Computed properties of Cr4RuIr4 (Imm2)

Cr4RuIr4 was built from Fe5Ir4 (I4/mmm) by replacing 80% of the Fe by Cr in an ordered pattern, then replacing Fe by Ru.

How was it computed?
Structure relaxed by r2SCAN in our DFT code. Relaxed separately: the hybrid HSE06 (our DFT code), PBEsol (our DFT code) and the machine-learned potential MACE-MPA-0.

Computing times, on virtual CPUs of a shared AMD EPYC server
Method | k-points | One run
r2SCAN (our DFT code) | 9×9×9 | 2.4 min on 1 CPU
r2SCAN (VASP) | 9×9×9 | not given
PBEsol (our DFT code) | 9×9×9 | 88 s on 1 CPU
mBEEF (VASP) | 9×9×9 | not given
r2SCAN (our DFT code, second run) | 9×9×9 | 91 s on 4 CPUs
HSE06 (our DFT code) | 9×9×9 | 76 s on 16 CPUs
MACE-MPA-0 | n/a | under 1 s on 1 CPU
One run is the wall time to compute the 9-atom cell from scratch, at fixed geometry with those k-points, plus any analysis of its bands, orbitals and charges, which differs between methods.

The properties listed below are for a state with no moment on Cr. HSE06 tends to make a metal's bands too wide and its moments too large, so a GGA is often nearer to measurement. The density of states is a broadened average over interpolated bands, and can be 20% or more from the value at the Fermi level itself. A review of the runs doubts the density of states from r2SCAN (our DFT code), PBEsol (our DFT code), mBEEF (VASP) and r2SCAN (our DFT code, second run), as the average over energy may be far from the value at the Fermi level itself, and can even change the other way.

What does the calculation predict?
Property | r2SCAN | HSE06 | PBEsol | MACE-MPA-0
Formation energy (eV/atom) | 0.063 | 0.479 | −0.065 | −0.080
Volume per atom (Å³) | 13.00 | 12.87 | 12.84 | 13.39
Bulk modulus (GPa) | n/a | n/a | n/a | 241
Density of states at E_F (states/eV per atom) | 1.08 | 0.65 | 1.15 | n/a

It has no band gap in r2SCAN, and the states at the Fermi level are mainly Cr d and Ir d. It has none in HSE06 either.

What is known of its stability?
At 0 K, MACE-MPA-0 finds no imaginary vibration in a supercell of 72 atoms. In r2SCAN it is unstable against its elements.

Where are the atoms?
Orthorhombic, Imm2 (No. 44), with a = 3.698 Å, b = 7.946 Å, c = 7.963 Å
Cr 2a (0, 0, 0.999), 4d (0, 0.331, 0.002), 2a (0, 0, 0.334)
Ru 2a (0, 0, 0.651)
Ir 4d (0, 0.331, 0.338), 4d (0, 0.336, 0.668)